Relaxed structures: Sr2NH

Films of Sr2NH were cut with (10-10) or (11-20) faces. Each has the bulk's composition, and bare surfaces. The in-plane lattice was held at the bulk's, and all atoms relaxed.

Sr2NH (R-3m), relaxed in HSE06 (our DFT code):
{"group": "R-3m", "cell": {"a": 3.8, "c": 18.982}, "sites": [["H", "3b", 0, 0, 0.5], ["N", "3a", 0, 0, 0], ["Sr", "6c", 0, 0, 0.2621]]}

Sr2NH (R-3m), relaxed in r2SCAN+rVV10 (our DFT code):
{"group": "R-3m", "cell": {"a": 3.792, "c": 18.78}, "sites": [["H", "3b", 0, 0, 0.5], ["N", "3a", 0, 0, 0], ["Sr", "6c", 0, 0, 0.261]]}

Sr2NH (R-3m), relaxed in PBEsol+D3 (SIESTA):
{"group": "R-3m", "cell": {"a": 3.741, "c": 18.563}, "sites": [["H", "3b", 0, 0, 0.5], ["N", "3a", 0, 0, 0], ["Sr", "6c", 0, 0, 0.2602]]}

The (11-20) surface of Sr2NH (R-3m), 13.2 Å film, relaxed in HSE06 (our DFT code):
28
Lattice="6.697 0.0095 0 -2.1644 6.2147 0 0 0 24.2985" pbc="T T F"
Sr 0.808 1.648 6.533
Sr 3.724 4.576 6.533
N -1.082 3.107 6.744
H 3.348 0.005 6.757
N 0 0 8.198
H 2.266 3.112 8.174
Sr 4.635 1.573 8.316
Sr -0.102 4.651 8.316
H 3.348 0.005 10.314
Sr 0.87 1.497 10.254
N -1.082 3.107 10.308
Sr 3.663 4.727 10.254
N 0 0 12.149
Sr 4.668 1.636 12.149
H 2.266 3.112 12.149
Sr -0.136 4.588 12.149
H 3.348 0.005 13.985
Sr 0.87 1.497 14.045
N -1.082 3.107 13.991
Sr 3.663 4.727 14.045
Sr 4.635 1.573 15.983
Sr -0.102 4.651 15.983
N 0 0 16.1
H 2.266 3.112 16.124
H 3.348 0.005 17.541
N -1.082 3.107 17.554
Sr 0.808 1.648 17.765
Sr 3.724 4.576 17.765

The (11-20) surface of Sr2NH (R-3m), 13.2 Å film, relaxed in PBEsol (our DFT code):
28
Lattice="6.6113 0 0 -2.1454 6.1603 0 0 0 24.2985" pbc="T T F"
Sr 0.82 1.625 6.573
Sr 3.645 4.536 6.573
H 3.306 0 6.799
N -1.073 3.08 6.806
N 0 0 8.233
H 2.233 3.08 8.213
Sr 4.554 1.55 8.357
Sr -0.089 4.61 8.357
H 3.306 0 10.329
Sr 0.879 1.486 10.268
N -1.073 3.08 10.328
Sr 3.587 4.674 10.268
N 0 0 12.149
Sr 4.587 1.608 12.149
H 2.233 3.08 12.149
Sr -0.121 4.552 12.149
H 3.306 0 13.969
Sr 0.879 1.486 14.03
N -1.073 3.08 13.971
Sr 3.587 4.674 14.03
Sr 4.554 1.55 15.941
Sr -0.089 4.61 15.941
N 0 0 16.066
H 2.233 3.08 16.085
H 3.306 0 17.5
N -1.073 3.08 17.493
Sr 0.82 1.625 17.725
Sr 3.645 4.536 17.725

The (11-20) surface of Sr2NH (R-3m), 13.2 Å film, relaxed in r2SCAN (our DFT code):
28
Lattice="6.6827 0.0007 0 -2.168 6.225 0 0 0 24.2985" pbc="T T F"
Sr 0.823 1.643 6.52
Sr 3.692 4.582 6.52
N -1.084 3.113 6.737
H 3.341 0 6.76
N 0 0 8.198
H 2.257 3.113 8.181
Sr 4.615 1.569 8.314
Sr -0.1 4.657 8.314
Sr 0.879 1.499 10.25
Sr 3.635 4.727 10.25
H 3.341 0 10.31
N -1.084 3.113 10.303
N 0 0 12.149
Sr 4.647 1.629 12.149
H 2.257 3.113 12.149
Sr -0.133 4.597 12.149
H 3.341 0 13.988
Sr 0.879 1.499 14.049
N -1.084 3.113 13.995
Sr 3.635 4.727 14.049
Sr 4.615 1.569 15.985
Sr -0.1 4.657 15.985
N 0 0 16.101
H 2.257 3.113 16.117
H 3.341 0 17.538
N -1.084 3.113 17.561
Sr 0.823 1.643 17.778
Sr 3.692 4.582 17.778

The (11-20) surface of Sr2NH (R-3m), 13.2 Å film, relaxed in r2SCAN+rVV10 (our DFT code):
28
Lattice="6.6321 -0.0086 0 -2.1602 6.2027 0 0 0 24.2985" pbc="T T F"
Sr 0.827 1.631 6.531
Sr 3.644 4.563 6.531
N -1.08 3.101 6.75
H 3.316 -0.004 6.768
N 0 0 8.213
H 2.236 3.097 8.206
Sr 4.571 1.557 8.331
Sr -0.099 4.637 8.331
H 3.316 -0.004 10.315
Sr 0.882 1.493 10.254
N -1.08 3.101 10.307
Sr 3.59 4.701 10.254
N 0 0 12.149
Sr 4.602 1.613 12.149
H 2.236 3.097 12.149
Sr -0.13 4.581 12.149
H 3.316 -0.004 13.983
Sr 0.882 1.493 14.044
N -1.08 3.101 13.992
Sr 3.59 4.701 14.044
Sr 4.571 1.557 15.968
Sr -0.099 4.637 15.968
N 0 0 16.085
H 2.236 3.097 16.092
H 3.316 -0.004 17.53
N -1.08 3.101 17.549
Sr 0.827 1.631 17.767
Sr 3.644 4.563 17.767

The (11-20) surface of Sr2NH (R-3m), 13.2 Å film, relaxed in PBEsol+D3 (SIESTA):
28
Lattice="6.5551 -0.0042 0 -2.1311 6.1192 0 0 0 24.2985" pbc="T T F"
Sr 0.818 1.619 6.596
Sr 3.606 4.496 6.596
H 3.278 -0.002 6.696
N -1.066 3.06 6.816
H 2.212 3.057 8.231
N 0 0 8.26
Sr 4.502 1.532 8.377
Sr -0.078 4.583 8.377
H 3.278 -0.002 10.338
Sr 0.885 1.479 10.278
N -1.066 3.06 10.332
Sr 3.539 4.636 10.278
N 0 0 12.149
Sr 4.535 1.589 12.149
H 2.212 3.057 12.149
Sr -0.111 4.526 12.149
H 3.278 -0.002 13.961
Sr 0.885 1.479 14.02
N -1.066 3.06 13.967
Sr 3.539 4.636 14.02
Sr 4.502 1.532 15.922
Sr -0.078 4.583 15.922
N 0 0 16.038
H 2.212 3.057 16.068
N -1.066 3.06 17.482
H 3.278 -0.002 17.603
Sr 0.818 1.619 17.703
Sr 3.606 4.496 17.703
